Relaxed structures: SnGe

A uniaxial stress strained SnGe along [0001]. Positive strain is tensile. The atoms and the rest of the lattice relaxed, so that the only stress is the imposed one.

SnGe (P63mc), relaxed in mBEEF (VASP) (doubtful: the pseudopotential, basis or grid may have caused an error):
{"group": "P6_3mc", "cell": {"a": 4.341, "c": 7.116}, "sites": [["Ge", "2b", "1/3", "2/3", 0.3754], ["Sn", "2b", "1/3", "2/3", 0.9996]]}

SnGe (P63mc), -1% uniaxial strain along [0001], relaxed in r2SCAN (VASP):
{"group": "P6_3mc", "cell": {"a": 4.324, "c": 7.047}, "sites": [["Ge", "2b", "1/3", "2/3", 0.3754], ["Sn", "2b", "1/3", "2/3", 0.9996]]}

SnGe (P63mc), -1% uniaxial strain along [0001], relaxed in PBEsol (Quantum ESPRESSO):
{"group": "P6_3mc", "cell": {"a": 4.322, "c": 7.025}, "sites": [["Ge", "2b", "1/3", "2/3", 0.3757], ["Sn", "2b", "1/3", "2/3", 0.9993]]}

SnGe (P63mc), -1% uniaxial strain along [0001], relaxed in SCAN (VASP):
{"group": "P6_3mc", "cell": {"a": 4.328, "c": 7.048}, "sites": [["Ge", "2b", "1/3", "2/3", 0.3755], ["Sn", "2b", "1/3", "2/3", 0.9995]]}

SnGe (P63mc), -1% uniaxial strain along [0001], relaxed in mBEEF (VASP) (doubtful: the pseudopotential, basis or grid may have caused an error):
{"group": "P6_3mc", "cell": {"a": 4.347, "c": 7.043}, "sites": [["Ge", "2b", "1/3", "2/3", 0.3756], ["Sn", "2b", "1/3", "2/3", 0.9994]]}

SnGe (P63mc), -0.5% uniaxial strain along [0001], relaxed in r2SCAN (VASP):
{"group": "P6_3mc", "cell": {"a": 4.321, "c": 7.083}, "sites": [["Ge", "2b", "1/3", "2/3", 0.375], ["Sn", "2b", "1/3", "2/3", 0]]}

SnGe (P63mc), -0.5% uniaxial strain along [0001], relaxed in PBEsol (Quantum ESPRESSO):
{"group": "P6_3mc", "cell": {"a": 4.318, "c": 7.06}, "sites": [["Ge", "2b", "1/3", "2/3", 0.3753], ["Sn", "2b", "1/3", "2/3", 0.9997]]}

SnGe (P63mc), -0.5% uniaxial strain along [0001], relaxed in SCAN (VASP):
{"group": "P6_3mc", "cell": {"a": 4.324, "c": 7.083}, "sites": [["Ge", "2b", "1/3", "2/3", 0.3751], ["Sn", "2b", "1/3", "2/3", 0.9999]]}

SnGe (P63mc), -0.5% uniaxial strain along [0001], relaxed in mBEEF (VASP) (doubtful: the pseudopotential, basis or grid may have caused an error):
{"group": "P6_3mc", "cell": {"a": 4.344, "c": 7.079}, "sites": [["Ge", "2b", "1/3", "2/3", 0.3754], ["Sn", "2b", "1/3", "2/3", 0.9996]]}

SnGe (P63mc), +0.5% uniaxial strain along [0001], relaxed in r2SCAN (VASP):
{"group": "P6_3mc", "cell": {"a": 4.314, "c": 7.154}, "sites": [["Ge", "2b", "1/3", "2/3", 0.3742], ["Sn", "2b", "1/3", "2/3", 0.0008]]}

SnGe (P63mc), +0.5% uniaxial strain along [0001], relaxed in PBEsol (Quantum ESPRESSO):
{"group": "P6_3mc", "cell": {"a": 4.31, "c": 7.131}, "sites": [["Ge", "2b", "1/3", "2/3", 0.3744], ["Sn", "2b", "1/3", "2/3", 0.0006]]}

SnGe (P63mc), +0.5% uniaxial strain along [0001], relaxed in SCAN (VASP):
{"group": "P6_3mc", "cell": {"a": 4.317, "c": 7.155}, "sites": [["Ge", "2b", "1/3", "2/3", 0.3743], ["Sn", "2b", "1/3", "2/3", 0.0007]]}

SnGe (P63mc), +0.5% uniaxial strain along [0001], relaxed in mBEEF (VASP) (doubtful: the pseudopotential, basis or grid may have caused an error):
{"group": "P6_3mc", "cell": {"a": 4.338, "c": 7.15}, "sites": [["Ge", "2b", "1/3", "2/3", 0.3753], ["Sn", "2b", "1/3", "2/3", 0.9997]]}

SnGe (P63mc), +1% uniaxial strain along [0001], relaxed in r2SCAN (VASP):
{"group": "P6_3mc", "cell": {"a": 4.311, "c": 7.19}, "sites": [["Ge", "2b", "1/3", "2/3", 0.3739], ["Sn", "2b", "1/3", "2/3", 0.0011]]}

SnGe (P63mc), +1% uniaxial strain along [0001], relaxed in PBEsol (Quantum ESPRESSO):
{"group": "P6_3mc", "cell": {"a": 4.306, "c": 7.167}, "sites": [["Ge", "2b", "1/3", "2/3", 0.374], ["Sn", "2b", "1/3", "2/3", 0.001]]}

SnGe (P63mc), +1% uniaxial strain along [0001], relaxed in SCAN (VASP):
{"group": "P6_3mc", "cell": {"a": 4.314, "c": 7.19}, "sites": [["Ge", "2b", "1/3", "2/3", 0.3739], ["Sn", "2b", "1/3", "2/3", 0.0011]]}

SnGe (P63mc), +1% uniaxial strain along [0001], relaxed in mBEEF (VASP) (doubtful: the pseudopotential, basis or grid may have caused an error):
{"group": "P6_3mc", "cell": {"a": 4.336, "c": 7.186}, "sites": [["Ge", "2b", "1/3", "2/3", 0.3753], ["Sn", "2b", "1/3", "2/3", 0.9997]]}

SnGe (P63mc), +1% uniaxial strain along [0001], other dimensions held, relaxed in r2SCAN (VASP):
{"group": "P6_3mc", "cell": {"a": 4.317, "c": 7.19}, "sites": [["Ge", "2b", "1/3", "2/3", 0.374], ["Sn", "2b", "1/3", "2/3", 0.001]]}

SnGe (P63mc), +1% uniaxial strain along [0001], other dimensions held, relaxed in PBEsol (Quantum ESPRESSO):
{"group": "P6_3mc", "cell": {"a": 4.314, "c": 7.167}, "sites": [["Ge", "2b", "1/3", "2/3", 0.3741], ["Sn", "2b", "1/3", "2/3", 0.0009]]}

SnGe (P63mc), +1% uniaxial strain along [0001], other dimensions held, relaxed in SCAN (VASP):
{"group": "P6_3mc", "cell": {"a": 4.321, "c": 7.19}, "sites": [["Ge", "2b", "1/3", "2/3", 0.374], ["Sn", "2b", "1/3", "2/3", 0.001]]}

SnGe (P63mc), +1% uniaxial strain along [0001], other dimensions held, relaxed in mBEEF (VASP) (doubtful: the pseudopotential, basis or grid may have caused an error):
{"group": "P6_3mc", "cell": {"a": 4.341, "c": 7.186}, "sites": [["Ge", "2b", "1/3", "2/3", 0.3753], ["Sn", "2b", "1/3", "2/3", 0.9997]]}
